Relaxed structures: NbCl4

In NbCl4, one Cl atom in 24 (site 1 of 3) was replaced by Se, Br or Te. All runs used one cell of 30 atoms, in which the atoms and the lattice relaxed.

Se substituting for Cl (site 1 of 3) in NbCl4 (C2/m), 1 in 24, spin-polarized, relaxed in PBE+D3(BJ) (VASP):
30
Lattice="-5.3838 -0.0017 6.1734 6.3761 0.0124 6.0419 -5.8676 10.2707 0.0737" pbc="T T T"
Cl -4.472 6.912 1.042
Cl -1.317 1.7 1.886
Cl -1.309 5.171 1.884
Cl -4.079 1.694 4.275
Cl 1.884 1.735 4.263
Cl -4.066 5.161 4.286
Cl -3.985 8.478 4.314
Cl 4.8 0.048 4.954
Se -6.985 10.212 5.036
Cl -0.95 3.363 5.109
Cl -6.915 6.859 5.102
Cl -0.887 6.927 5.166
Nb 0.4 1.486 6.03
Nb 0.538 5.091 6.143
Nb 0.497 8.828 6.11
Nb -5.386 1.532 6.17
Nb -5.369 5.343 6.178
Nb -5.396 8.518 6.151
Cl -4.017 3.431 7.124
Cl 1.974 3.428 7.127
Cl -3.807 0.03 7.246
Cl -3.836 6.842 7.236
Cl -3.908 10.225 7.181
Cl -0.729 1.716 8.042
Cl -0.856 5.128 7.988
Cl -0.792 8.618 8.011
Cl -6.614 8.485 8.119
Cl -3.619 5.137 10.357
Cl -3.587 8.61 10.393
Cl -0.366 3.458 11.266

Br substituting for Cl (site 1 of 3) in NbCl4 (C2/m), 1 in 24, relaxed in PBE+D3(BJ) (VASP):
30
Lattice="-5.3895 0 6.1747 6.3969 0 6.0555 -5.8932 10.2337 0.0596" pbc="T T T"
Cl -4.511 6.842 1.017
Cl -1.322 1.678 1.888
Cl -1.288 5.144 1.908
Cl 1.826 1.762 4.225
Cl -4.101 1.672 4.275
Cl -4.071 5.138 4.287
Cl -4.068 8.471 4.284
Cl 4.819 0 4.975
Cl -1.059 3.446 5.04
Br -0.993 0 5.062
Cl -6.952 6.788 5.1
Cl -0.867 6.825 5.17
Nb 0.507 1.941 6.113
Nb 0.518 4.934 6.125
Nb 0.499 8.737 6.118
Nb -5.394 1.497 6.178
Nb -5.376 5.299 6.184
Nb -5.386 8.293 6.172
Cl 1.86 0 7.046
Cl -4.007 3.392 7.132
Cl 2.092 3.429 7.204
Cl -3.827 0 7.267
Cl -3.801 6.804 7.264
Cl -0.787 1.754 8.015
Cl -0.785 5.09 8.024
Cl -0.818 8.555 8.003
Cl -6.68 8.48 8.074
Cl -3.567 5.096 10.402
Cl -3.597 8.561 10.39
Cl -0.364 3.409 11.285

Te substituting for Cl (site 1 of 3) in NbCl4 (C2/m), 1 in 24, spin-polarized, relaxed in PBE+D3(BJ) (VASP):
30
Lattice="-5.413 0 6.1832 6.4531 0 6.0885 -5.9331 10.2525 0.0474" pbc="T T T"
Cl -4.559 6.873 1.013
Cl -1.345 1.703 1.882
Cl -1.311 5.158 1.903
Cl -4.152 1.695 4.275
Cl 1.95 1.791 4.296
Cl -4.094 5.139 4.301
Cl -3.983 8.462 4.343
Te -1.216 0 4.857
Cl 4.854 0 5.001
Cl -0.98 3.42 5.091
Cl -6.913 6.833 5.138
Cl -0.856 6.829 5.197
Nb 0.491 1.668 6.1
Nb -5.442 8.585 6.147
Nb 0.494 8.764 6.133
Nb -5.439 1.489 6.181
Nb 0.552 4.968 6.164
Nb -5.381 5.285 6.212
Cl 1.982 0 7.141
Cl -4.039 3.379 7.149
Cl -3.844 0 7.247
Cl 2.07 3.439 7.211
Cl -3.863 6.814 7.259
Cl -0.791 5.095 8.039
Cl -0.824 8.55 8.018
Cl -0.708 1.764 8.083
Cl -6.641 8.489 8.13
Cl -3.574 5.113 10.437
Cl -3.632 8.557 10.411
Cl -0.336 3.423 11.333
